Relaxed structures: MgPb2

In MgPb2, one Pb atom in 16 (next to 6 Mg and 6 Pb) was replaced by Sb or Bi. All runs used one cell of 24 atoms, in which the atoms and the lattice relaxed.

MgPb2 (P-6m2), relaxed in PBEsol (VASP):
{"group": "P-6m2", "cell": {"a": 3.472, "c": 15.715}, "sites": [["Mg", "2h", "1/3", "2/3", 0.3398], ["Pb", "1c", "1/3", "2/3", 0], ["Pb", "1f", "2/3", "1/3", 0.5], ["Pb", "2i", "2/3", "1/3", 0.1817]]}

Sb substituting for Pb (next to 6 Mg and 6 Pb) in MgPb2 (P-6m2), 1 in 16, relaxed in PBEsol (VASP):
{"group": "P-6m2", "cell": {"a": 6.965, "c": 15.541}, "sites": [["Mg", "2h", "1/3", "2/3", 0.3408], ["Mg", "6n", 0.3287, 0.1643, 0.3429], ["Pb", "1c", "1/3", "2/3", 0], ["Pb", "2g", 0, 0, 0.1825], ["Pb", "3j", 0.3345, 0.1672, 0], ["Pb", "3k", 0.002, 0.501, 0.5], ["Pb", "6n", 0.5005, 0.001, 0.1831], ["Sb", "1b", 0, 0, 0.5]]}

Bi substituting for Pb (next to 6 Mg and 6 Pb) in MgPb2 (P-6m2), 1 in 16, relaxed in PBEsol (VASP):
{"group": "P-6m2", "cell": {"a": 6.987, "c": 15.557}, "sites": [["Bi", "1b", 0, 0, 0.5], ["Mg", "2h", "1/3", "2/3", 0.3406], ["Mg", "6n", 0.3346, 0.1673, 0.3401], ["Pb", "1c", "1/3", "2/3", 0], ["Pb", "2g", 0, 0, 0.1817], ["Pb", "3j", 0.3342, 0.1671, 0], ["Pb", "3k", 0.0005, 0.5002, 0.5], ["Pb", "6n", 0.0004, 0.5002, 0.1816]]}
